Crystal record: Au2As2P (C2/m)

This crystal was derived from Au2P3 (C2/m) by replacing 66.7% of the P by As in an ordered pattern.

How was it computed?
Structure relaxed by r2SCAN in the program VASP. Also run on that structure: the hybrid HSE06 (VASP). Relaxed separately: PBEsol (Quantum ESPRESSO) and the machine-learned potential PET-OMat-S.

Computing times, on virtual CPUs of a shared Intel Xeon server
Method | k-points | One run
r2SCAN (VASP) | 5×5×6 | not given
r2SCAN (GPAW) | 5×5×6 | 4.7 min on 8 CPUs
PBEsol (Quantum ESPRESSO) | 5×5×6 | not given
SCAN (VASP) | 5×5×6 | not given
HSE06 (VASP) | 3×3×4 | not given
PET-OMat-S | n/a | under 1 s on 1 CPU
One run is the wall time to compute the 10-atom cell from scratch, at fixed geometry with those k-points, plus any analysis of its bands, orbitals and charges, which differs between methods.

The formation energy's elemental references include orthorhombic P.

What does the calculation predict?
Band gap (eV): r2SCAN gives 0.06, HSE06 gives 0.36, PBEsol gives 0.00
Formation energy (eV/atom): r2SCAN gives −0.039, PBEsol gives 0.048, PET-OMat-S gives −0.012
Volume per atom (Å³): r2SCAN gives 21.67, PBEsol gives 20.89, PET-OMat-S gives 22.12
Bulk modulus (GPa): PET-OMat-S gives 64

What is known of its stability?
At 0 K, PET-OMat-S finds no imaginary vibration in a supercell of 80 atoms. Its r2SCAN energy of mixing from Au2P3 and Au2As3 in the C2/m structure is +60 meV/atom.

Where are the atoms?
The crystal is monoclinic (C2/m). Its primitive cell in POSCAR format:
Au2As2P
1.0
3.0547 -7.607 -0.0261
3.0547 7.607 -0.0261
-1.5172 0 4.6757
P As Au
2 4 4
Direct
0.3192 0.3192 0.5081
0.6808 0.6808 0.4919
0.5621 0.8039 0.1943
0.1961 0.4379 0.8057
0.8039 0.5621 0.1943
0.4379 0.1961 0.8057
0.103 0.897 0
0.897 0.103 0
0.5 0 0.5
0 0.5 0.5